Relaxed structures: Tl5RbCl5Br

Biaxial strain was applied to Tl5RbCl5Br in the (001) plane. Positive strain is tensile. Indices refer to the conventional cell of the ordered crystal (Pmmm). The atoms and the rest of the lattice relaxed, so that the only stress is the imposed one.

Tl5RbCl5Br (Pmmm), -0.8% biaxial strain in the (001) plane, relaxed in PBE:
{"group": "Pmmm", "cell": {"a": 4.619, "b": 6.583, "c": 14.094}, "sites": [["Br", "1d", 0.5, 0, 0.5], ["Cl", "1e", 0, 0.5, 0], ["Cl", "2r", 0, 0.5, 0.3281], ["Cl", "2s", 0.5, 0, 0.1633], ["Rb", "1h", 0.5, 0.5, 0.5], ["Tl", "1a", 0, 0, 0], ["Tl", "2q", 0, 0, 0.3245], ["Tl", "2t", 0.5, 0.5, 0.1645]]}

Tl5RbCl5Br (Pmmm), -1.6% biaxial strain in the (001) plane, relaxed in PBE:
{"group": "Pmmm", "cell": {"a": 4.582, "b": 6.53, "c": 14.204}, "sites": [["Br", "1d", 0.5, 0, 0.5], ["Cl", "1e", 0, 0.5, 0], ["Cl", "2r", 0, 0.5, 0.3283], ["Cl", "2s", 0.5, 0, 0.1633], ["Rb", "1h", 0.5, 0.5, 0.5], ["Tl", "1a", 0, 0, 0], ["Tl", "2q", 0, 0, 0.3246], ["Tl", "2t", 0.5, 0.5, 0.1645]]}

Tl5RbCl5Br (Pmmm), -2.4% biaxial strain in the (001) plane, relaxed in PBE:
{"group": "Pmmm", "cell": {"a": 4.545, "b": 6.477, "c": 14.317}, "sites": [["Br", "1d", 0.5, 0, 0.5], ["Cl", "1e", 0, 0.5, 0], ["Cl", "2r", 0, 0.5, 0.3285], ["Cl", "2s", 0.5, 0, 0.1633], ["Rb", "1h", 0.5, 0.5, 0.5], ["Tl", "1a", 0, 0, 0], ["Tl", "2q", 0, 0, 0.3247], ["Tl", "2t", 0.5, 0.5, 0.1646]]}

Tl5RbCl5Br (Pmmm), -2.4% biaxial strain in the (001) plane, other dimensions held, relaxed in PBE:
{"group": "Pmmm", "cell": {"a": 4.545, "b": 6.477, "c": 13.986}, "sites": [["Br", "1d", 0.5, 0, 0.5], ["Cl", "1e", 0, 0.5, 0], ["Cl", "2r", 0, 0.5, 0.3289], ["Cl", "2s", 0.5, 0, 0.1632], ["Rb", "1h", 0.5, 0.5, 0.5], ["Tl", "1a", 0, 0, 0], ["Tl", "2q", 0, 0, 0.3248], ["Tl", "2t", 0.5, 0.5, 0.1646]]}
